ScRhGa5 (P4/mmm)

ScRhGa5 was derived from ScNiGa5 (P4/mmm) by replacing Ni by Rh.

The geometry is from r2SCAN (our DFT code, 500 eV cutoff) under symmetry constraints. Values from PBEsol (our DFT code) and LDA (VASP) follow a separate relaxation.

Computing times, on virtual CPUs of a shared AMD EPYC server
Method | k-points | One run
r2SCAN (our DFT code) | 9×9×6 | 53 s on 1 CPU
PBEsol (our DFT code) | 9×9×6 | 28 s on 1 CPU
LDA (VASP) | 9×9×6 | not given
MS2 (GPAW) | 9×9×6 | not given
PBEsol+DMFT (w2dynamics) | 10×10×6 | not given
One run is the wall time to compute the 7-atom cell from scratch, at fixed geometry with those k-points, plus any analysis of its bands, orbitals and charges, which differs between methods. DMFT's k-points and times are for primitive cells, which can have fewer atoms, and one run covers its bands and all the iterations of its loop.

The resistivity is only the part that phonons cause in a perfect, ordered crystal, by the Boltzmann equation with harmonic phonons and no thermal expansion. In tests, half of 74 compounds measured 1.1 to 2 times r2SCAN's value, or 1.2 to 2.1 times PBEsol's, in part from their defects. A quarter measured more, carbides often several times as much, and a few about a third less than was computed. The mean over directions is the inverse of the mean conductivity, and is near a polycrystal's value. The density of states is a broadened average over interpolated bands, and can be 20% or more from the value at the Fermi level itself.

data_ScRhGa5
_symmetry_space_group_name_H-M 'P4/mmm'
_symmetry_Int_Tables_number 123
_cell_length_a 4.207
_cell_length_b 4.207
_cell_length_c 6.639
_cell_angle_alpha 90
_cell_angle_beta 90
_cell_angle_gamma 90
loop_
_atom_site_label
_atom_site_fract_x
_atom_site_fract_y
_atom_site_fract_z
Sc1 0 0 0
Rh1 0 0 0.5
Ga1 0.5 0.5 0
Ga2 0 0.5 0.2946

Property | r2SCAN | PBEsol | LDA
Formation energy (eV/atom) | −0.592 | −0.586 | −0.595
Volume per atom (Å³) | 16.79 | 16.54 | 16.04
Resistivity from phonons at 300 K (mean over directions), in μΩ cm | 16.6 | 16.6 | n/a
Bulk modulus (GPa) | n/a | 104 | n/a
Density of states at E_F (states/eV per atom) | 0.27 | 0.30 | 0.29
Shear modulus (GPa) | n/a | 46 | n/a

It has no band gap in r2SCAN. Dynamical mean-field theory (PBEsol+DMFT in w2dynamics; U = 4.5 eV and J = 0.67 eV on Rh d) describes the paramagnet at 600 K. Such results depend on U and J. The paramagnet is a Fermi liquid. It has a mass enhancement of 1.0 and no large unscreened d moment.

At 0 K, r2SCAN finds no imaginary vibration in a supercell of 126 atoms.